Relaxed structures: K2TaSnO6

One point defect at a time was put into K2TaSnO6: K vacancy; Sn-on-K antisite; O interstitial. The perfect cell has 30 atoms. Its lattice was held, and the atoms relaxed.

A neutral K vacancy in K2TaSnO6 (Fm-3m), 30-atom cell, relaxed in r2SCAN:
{"group": "I-4m2", "cell": {"a": 5.712, "c": 24.234}, "sites": [["K", "2b", 0, 0, 0.5], ["K", "4e", 0, 0, 0.1653], ["K", "4e", 0, 0, 0.333], ["O", "4f", 0, 0.5, 0.1681], ["O", "4f", 0, 0.5, 0.5017], ["O", "4f", 0, 0.5, 0.6652], ["O", "8h", 0.2451, 0.2549, 0.25], ["O", "16j", 0.2421, 0.2519, 0.5845], ["Sn", "2d", 0, 0.5, 0.75], ["Sn", "4f", 0, 0.5, 0.0823], ["Ta", "2c", 0, 0.5, 0.25], ["Ta", "4f", 0, 0.5, 0.5813]]}

A neutral K vacancy in K2TaSnO6 (Fm-3m), 30-atom cell, relaxed in PBEsol:
{"group": "I-4m2", "cell": {"a": 5.711, "c": 24.229}, "sites": [["K", "2b", 0, 0, 0.5], ["K", "4e", 0, 0, 0.1652], ["K", "4e", 0, 0, 0.3331], ["O", "4f", 0, 0.5, 0.1683], ["O", "4f", 0, 0.5, 0.5019], ["O", "4f", 0, 0.5, 0.6651], ["O", "8h", 0.2448, 0.2552, 0.25], ["O", "16j", 0.2417, 0.2522, 0.5847], ["Sn", "2d", 0, 0.5, 0.75], ["Sn", "4f", 0, 0.5, 0.0823], ["Ta", "2c", 0, 0.5, 0.25], ["Ta", "4f", 0, 0.5, 0.5815]]}

A neutral Sn-on-K antisite in K2TaSnO6 (Fm-3m), 30-atom cell, relaxed in r2SCAN:
30
Lattice="0 4.0389 -4.0389 0 4.0389 4.0389 12.1168 4.0389 0" pbc="T T T"
O 3.969 3.793 -2.076
O 0.036 3.817 -1.995
K 9.96 6.047 -1.985
K 6.134 6.094 -1.971
O 8.087 8.089 -2.021
Sn 2.019 6.91 -1.692
O 0.53 5.981 -0.443
O 3.508 6.031 -0.433
Ta 12.054 7.988 -0.089
O 1.996 8.211 -0.073
O 10.053 3.871 -0.001
Sn 4.026 4.04 -0.026
Ta 8.041 4.048 0.031
Sn 12.021 4.087 0.038
O 6.024 4.21 0.048
O 8.189 6.032 0.033
O 5.958 7.89 -0.013
Sn 8.071 8.088 0.033
O 7.93 10.14 0.036
O 4.218 1.962 0.129
O 11.895 6.101 0.081
Ta 4.122 8.199 0.11
O 10.222 8.302 0.068
O 2.021 3.471 0.328
O 0.202 4.077 1.991
K 2.001 6.128 1.971
K 9.996 6.079 2.045
O 3.825 4.078 2.071
K 6.151 6.058 2.062
O 8.036 8.086 2.083

A neutral Sn-on-K antisite in K2TaSnO6 (Fm-3m), 30-atom cell, relaxed in PBEsol:
30
Lattice="0 4.0382 -4.0382 0 4.0382 4.0382 12.1145 4.0382 0" pbc="T T T"
O 3.971 3.782 -2.077
O 0.032 3.799 -1.992
K 9.948 6.049 -1.983
K 6.14 6.093 -1.97
O 8.09 8.09 -2.022
Sn 2.019 6.908 -1.699
O 0.531 5.969 -0.449
O 3.517 6.04 -0.434
Ta 12.052 7.988 -0.089
O 1.999 8.212 -0.067
O 10.046 3.858 -0.004
Sn 4.028 4.04 -0.027
Ta 8.039 4.048 0.032
Sn 12.017 4.085 0.038
O 8.197 6.029 0.034
O 5.955 7.877 -0.019
Sn 8.07 8.089 0.033
O 7.917 10.143 0.037
O 4.225 1.959 0.137
O 6.03 4.219 0.052
O 11.879 6.101 0.095
Ta 4.118 8.192 0.109
O 10.221 8.317 0.075
O 2.015 3.464 0.312
O 0.208 4.084 1.986
K 2.002 6.127 1.966
K 9.986 6.079 2.047
O 3.82 4.087 2.071
K 6.158 6.06 2.062
O 8.031 8.086 2.086

A neutral O interstitial in K2TaSnO6 (Fm-3m), 30-atom cell, relaxed in r2SCAN:
31
Lattice="0 4.0389 -4.0389 0 4.0389 4.0389 12.1168 4.0389 0" pbc="T T T"
O 4.074 3.994 -2.069
K 6.104 5.995 -2.123
O 0.027 4.002 -1.967
K 1.981 6.018 -2.018
K 10.152 6.042 -2.005
O 8.119 8.07 -2.03
O 4.012 1.927 0.017
O 0.013 2.019 0.017
O 2.02 3.921 0.017
Ta 0.077 4.011 0.017
Sn 4.067 3.993 0.017
O 10.061 4.021 0.017
O 6.113 4.053 0.017
Ta 8.084 4.051 0.017
O 0.059 5.983 0.017
O 3.68 5.993 0.017
O 8.159 6.027 0.017
O 5.7 7.096 0.017
Ta 3.839 8.042 0.017
O 1.983 8.084 0.017
Sn 8.308 8.072 0.017
O 10.251 8.062 0.017
O 6.244 8.342 0.017
O 8.148 10.136 0.017
Sn 12.072 12.078 0.017
O 0.027 4.003 2.002
K 10.152 6.042 2.04
O 4.074 3.994 2.104
K 1.981 6.018 2.053
O 8.119 8.07 2.065
K 6.104 5.995 2.158

A neutral O interstitial in K2TaSnO6 (Fm-3m), 30-atom cell, relaxed in PBEsol:
31
Lattice="0 4.0382 -4.0382 0 4.0382 4.0382 12.1145 4.0382 0" pbc="T T T"
O 4.08 3.997 -2.071
K 6.107 5.992 -2.133
O 0.028 4.003 -1.963
K 1.982 6.018 -2.021
K 10.151 6.043 -2.004
O 8.116 8.071 -2.033
O 4.015 1.927 0.017
O 0.012 2.024 0.017
O 2.021 3.92 0.017
Ta 0.08 4.011 0.017
Sn 4.069 3.997 0.017
O 10.056 4.017 0.017
O 6.116 4.057 0.017
Ta 8.083 4.053 0.017
O 0.062 5.98 0.017
O 3.659 6 0.017
O 8.156 6.026 0.017
O 5.696 7.063 0.017
Ta 3.847 8.036 0.017
O 1.987 8.094 0.017
Sn 8.305 8.074 0.017
O 10.251 8.063 0.017
O 6.223 8.319 0.017
O 8.135 10.137 0.017
Sn 12.072 12.076 0.017
O 0.028 4.003 1.998
K 10.151 6.043 2.039
O 4.08 3.997 2.106
K 1.982 6.018 2.056
O 8.116 8.071 2.068
K 6.107 5.992 2.168
